SnSi5C2Ge4 (Cm)

The starting structure is that of SiGe (F-43m), with 1/3 of the Ge replaced by C and 1/6 of the Si replaced by Sn in one ordered arrangement.

We optimised the atoms and lattice with plane-wave PBE in GPAW, keeping the symmetry. For comparison we relaxed it with the machine-learned potential PET-MAD-S 1.6 and SCAN (GPAW).

Computing times, on virtual CPUs of a shared server
Method | k-points | One run
PBE (GPAW) | 8×4×8 | 3.9 min on 8 CPUs
SCAN (GPAW) | 8×4×8 | 10 min on 8 CPUs
PET-MAD-S 1.6 | n/a | under 1 s on 1 CPU
One run is the wall time to compute the 12-atom cell from scratch, at fixed geometry with those k-points, plus any analysis of its bands, orbitals and charges, which differs between methods.

The density of states is a broadened average over interpolated bands, and can be 20% or more from the value at the Fermi level itself. The formation energy's elemental references include diamond-cubic C. The k-mesh alone can make changes of about 3% in the density of states, so its trend here is hardly resolved.

Monoclinic, Cm (No. 8), with a = 16.355 Å, b = 3.740 Å, c = 7.538 Å, β = 103.3°
C 2a (0.7443, 0, 0.112), 2a (0.4111, 0, 0.951)
Si 2a (0.9735, 0, 0.986), 2a (0.0131, 0, 0.501), 2a (0.6786, 0, 0.295), 2a (0.6719, 0, 0.874), 2a (0.3444, 0, 0.706)
Ge 2a (0.0847, 0, 0.263), 2a (0.0801, 0, 0.813), 2a (0.7513, 0, 0.631), 2a (0.4225, 0, 0.474)
Sn 2a (0.3246, 0, 0.145)

Property | PBE | PET-MAD-S 1.6 | SCAN
Formation energy (eV/atom) | 0.247 | 0.224 | n/a
Volume per atom (Å³) | 18.70 | 18.10 | 18.15
Bulk modulus (GPa) | n/a | 97 | n/a
Density of states within 0.4 eV of E_F (states/eV per atom) | 0.07 | n/a | 0.05

It has no band gap in PBE, and the states at the Fermi level are mainly Si p and Ge p.

At 0 K, PET-MAD-S 1.6 finds no imaginary vibration in a supercell of 24 atoms. In PBE it is unstable against its elements.